Relaxed structures: Hg2Sb2O7

One point defect at a time was put into Hg2Sb2O7: Sb vacancy; Hg-on-Sb antisite; Hg vacancy. The perfect cell has 44 atoms. Its lattice was held, and the atoms relaxed.

Hg2Sb2O7 (Fd-3m), relaxed in r2SCAN:
{"group": "Fd-3m", "origin": 2, "cell": {"a": 10.397}, "sites": [["Hg", "16d", 0, 0, 0.5], ["O", "8b", 0.125, 0.125, 0.625], ["O", "48f", 0.0699, 0.375, 0.375], ["Sb", "16c", 0, 0, 0]]}

Hg2Sb2O7 (Fd-3m), relaxed in PBEsol:
{"group": "Fd-3m", "origin": 2, "cell": {"a": 10.407}, "sites": [["Hg", "16c", 0, 0, 0], ["O", "8a", 0.125, 0.125, 0.125], ["O", "48f", 0.0718, 0.375, 0.875], ["Sb", "16d", 0, 0, 0.5]]}

Hg2Sb2O7 (Fd-3m), relaxed in r2SCAN+D3(BJ)-ATM:
{"group": "Fd-3m", "origin": 2, "cell": {"a": 10.376}, "sites": [["Hg", "16d", 0, 0, 0.5], ["O", "8b", 0.125, 0.125, 0.625], ["O", "48f", 0.07, 0.375, 0.375], ["Sb", "16c", 0, 0, 0]]}

A neutral Sb vacancy in Hg2Sb2O7 (Fd-3m), 44-atom cell, relaxed in r2SCAN:
{"group": "P2/m", "cell": {"a": 7.352, "b": 7.352, "c": 10.397, "beta": 90.0}, "sites": [["Hg", "1b", 0, 0.5, 0], ["Hg", "1c", 0, 0, 0.5], ["Hg", "1e", 0.5, 0.5, 0], ["Hg", "1g", 0.5, 0, 0.5], ["Hg", "4o", 0.2636, 0.243, 0.7544], ["O", "2m", 0.2023, 0, 0.2953], ["O", "2m", 0.2523, 0, 0.6205], ["O", "2m", 0.2827, 0, 0.889], ["O", "2n", 0.2528, 0.5, 0.5762], ["O", "2n", 0.2939, 0.5, 0.189], ["O", "2n", 0.2989, 0.5, 0.8578], ["O", "4o", 0.0196, 0.2816, 0.1262], ["O", "4o", 0.0552, 0.3038, 0.3805], ["O", "4o", 0.4059, 0.1973, 0.1085], ["O", "4o", 0.4372, 0.2936, 0.3765], ["Sb", "1d", 0.5, 0, 0], ["Sb", "1f", 0, 0.5, 0.5], ["Sb", "1h", 0.5, 0.5, 0.5], ["Sb", "4o", 0.2339, 0.2565, 0.2436]]}

A neutral Sb vacancy in Hg2Sb2O7 (Fd-3m), 44-atom cell, relaxed in PBEsol:
{"group": "P2/m", "cell": {"a": 7.359, "b": 7.359, "c": 10.407, "beta": 90.0}, "sites": [["Hg", "1b", 0, 0.5, 0], ["Hg", "1c", 0, 0, 0.5], ["Hg", "1e", 0.5, 0.5, 0], ["Hg", "1g", 0.5, 0, 0.5], ["Hg", "4o", 0.2654, 0.2435, 0.7541], ["O", "2m", 0.2011, 0, 0.2966], ["O", "2m", 0.2526, 0, 0.6193], ["O", "2m", 0.2837, 0, 0.8868], ["O", "2n", 0.2528, 0.5, 0.5783], ["O", "2n", 0.2949, 0.5, 0.1875], ["O", "2n", 0.2985, 0.5, 0.8592], ["O", "4o", 0.0155, 0.2815, 0.1265], ["O", "4o", 0.0529, 0.3017, 0.3806], ["O", "4o", 0.404, 0.1997, 0.1064], ["O", "4o", 0.4383, 0.2917, 0.3759], ["Sb", "1d", 0.5, 0, 0], ["Sb", "1f", 0, 0.5, 0.5], ["Sb", "1h", 0.5, 0.5, 0.5], ["Sb", "4o", 0.2322, 0.2564, 0.2431]]}

A neutral Hg-on-Sb antisite in Hg2Sb2O7 (Fd-3m), 44-atom cell, relaxed in r2SCAN:
{"group": "P2/m", "cell": {"a": 7.352, "b": 7.352, "c": 10.397, "beta": 90.0}, "sites": [["Hg", "1a", 0, 0, 0], ["Hg", "1b", 0, 0.5, 0], ["Hg", "1c", 0, 0, 0.5], ["Hg", "1e", 0.5, 0.5, 0], ["Hg", "1g", 0.5, 0, 0.5], ["Hg", "4o", 0.259, 0.2467, 0.7519], ["O", "2m", 0.2437, 0, 0.3171], ["O", "2m", 0.2534, 0, 0.6176], ["O", "2m", 0.2794, 0, 0.9], ["O", "2n", 0.2387, 0.5, 0.1813], ["O", "2n", 0.251, 0.5, 0.5704], ["O", "2n", 0.26, 0.5, 0.8729], ["O", "4o", 0.0361, 0.2055, 0.1292], ["O", "4o", 0.0518, 0.3039, 0.3767], ["O", "4o", 0.4192, 0.1998, 0.1156], ["O", "4o", 0.4432, 0.3064, 0.3725], ["Sb", "1d", 0.5, 0, 0], ["Sb", "1f", 0, 0.5, 0.5], ["Sb", "1h", 0.5, 0.5, 0.5], ["Sb", "4o", 0.2433, 0.2506, 0.25]]}

A neutral Hg-on-Sb antisite in Hg2Sb2O7 (Fd-3m), 44-atom cell, relaxed in PBEsol:
{"group": "P2/m", "cell": {"a": 7.359, "b": 7.359, "c": 10.407, "beta": 90.0}, "sites": [["Hg", "1a", 0, 0, 0], ["Hg", "1b", 0, 0.5, 0], ["Hg", "1c", 0, 0, 0.5], ["Hg", "1e", 0.5, 0.5, 0], ["Hg", "1g", 0.5, 0, 0.5], ["Hg", "4o", 0.2604, 0.2466, 0.7521], ["O", "2m", 0.2436, 0, 0.3188], ["O", "2m", 0.2541, 0, 0.6174], ["O", "2m", 0.2802, 0, 0.8972], ["O", "2n", 0.2366, 0.5, 0.1788], ["O", "2n", 0.2512, 0.5, 0.5728], ["O", "2n", 0.2617, 0.5, 0.8724], ["O", "4o", 0.0323, 0.2065, 0.1291], ["O", "4o", 0.0493, 0.3018, 0.3769], ["O", "4o", 0.4186, 0.2026, 0.1141], ["O", "4o", 0.4446, 0.3049, 0.3719], ["Sb", "1d", 0.5, 0, 0], ["Sb", "1f", 0, 0.5, 0.5], ["Sb", "1h", 0.5, 0.5, 0.5], ["Sb", "4o", 0.2418, 0.2504, 0.2494]]}

A neutral Hg vacancy in Hg2Sb2O7 (Fd-3m), 44-atom cell, relaxed in r2SCAN:
{"group": "P2/m", "cell": {"a": 7.352, "b": 7.352, "c": 10.397, "beta": 90.0}, "sites": [["Hg", "1b", 0, 0.5, 0], ["Hg", "1e", 0.5, 0.5, 0], ["Hg", "1g", 0.5, 0, 0.5], ["Hg", "4o", 0.2489, 0.2492, 0.7474], ["O", "2m", 0.2499, 0, 0.9298], ["O", "2m", 0.259, 0, 0.3199], ["O", "2m", 0.296, 0, 0.6427], ["O", "2n", 0.2443, 0.5, 0.8687], ["O", "2n", 0.2514, 0.5, 0.5702], ["O", "2n", 0.254, 0.5, 0.1782], ["O", "4o", 0.0499, 0.3086, 0.3714], ["O", "4o", 0.0533, 0.195, 0.125], ["O", "4o", 0.443, 0.1982, 0.1232], ["O", "4o", 0.4439, 0.3051, 0.3759], ["Sb", "1a", 0, 0, 0], ["Sb", "1d", 0.5, 0, 0], ["Sb", "1f", 0, 0.5, 0.5], ["Sb", "1h", 0.5, 0.5, 0.5], ["Sb", "4o", 0.2471, 0.249, 0.2521]]}

A neutral Hg vacancy in Hg2Sb2O7 (Fd-3m), 44-atom cell, relaxed in PBEsol:
{"group": "P2/m", "cell": {"a": 7.359, "b": 7.359, "c": 10.407, "beta": 90.0}, "sites": [["Hg", "1b", 0, 0.5, 0], ["Hg", "1e", 0.5, 0.5, 0], ["Hg", "1g", 0.5, 0, 0.5], ["Hg", "4o", 0.2506, 0.2494, 0.7478], ["O", "2m", 0.25, 0, 0.928], ["O", "2m", 0.258, 0, 0.3212], ["O", "2m", 0.2968, 0, 0.6433], ["O", "2n", 0.2452, 0.5, 0.8687], ["O", "2n", 0.2515, 0.5, 0.5723], ["O", "2n", 0.2535, 0.5, 0.1759], ["O", "4o", 0.0474, 0.3066, 0.3714], ["O", "4o", 0.0507, 0.1972, 0.1249], ["O", "4o", 0.4444, 0.2004, 0.123], ["O", "4o", 0.4452, 0.3035, 0.3758], ["Sb", "1a", 0, 0, 0], ["Sb", "1d", 0.5, 0, 0], ["Sb", "1f", 0, 0.5, 0.5], ["Sb", "1h", 0.5, 0.5, 0.5], ["Sb", "4o", 0.2465, 0.249, 0.252]]}

A neutral Hg vacancy in Hg2Sb2O7 (Fd-3m), 44-atom cell, relaxed in r2SCAN+D3(BJ)-ATM:
{"group": "P2/m", "cell": {"a": 7.337, "b": 7.337, "c": 10.376, "beta": 90.0}, "sites": [["Hg", "1b", 0, 0.5, 0], ["Hg", "1e", 0.5, 0.5, 0], ["Hg", "1g", 0.5, 0, 0.5], ["Hg", "4o", 0.2481, 0.2486, 0.7476], ["O", "2m", 0.2499, 0, 0.9295], ["O", "2m", 0.2599, 0, 0.321], ["O", "2m", 0.2954, 0, 0.6417], ["O", "2n", 0.2421, 0.5, 0.8682], ["O", "2n", 0.2513, 0.5, 0.5702], ["O", "2n", 0.2543, 0.5, 0.1786], ["O", "4o", 0.05, 0.3082, 0.3716], ["O", "4o", 0.0535, 0.1948, 0.1252], ["O", "4o", 0.4431, 0.198, 0.1234], ["O", "4o", 0.4444, 0.3045, 0.3762], ["Sb", "1a", 0, 0, 0], ["Sb", "1d", 0.5, 0, 0], ["Sb", "1f", 0, 0.5, 0.5], ["Sb", "1h", 0.5, 0.5, 0.5], ["Sb", "4o", 0.2474, 0.249, 0.2522]]}
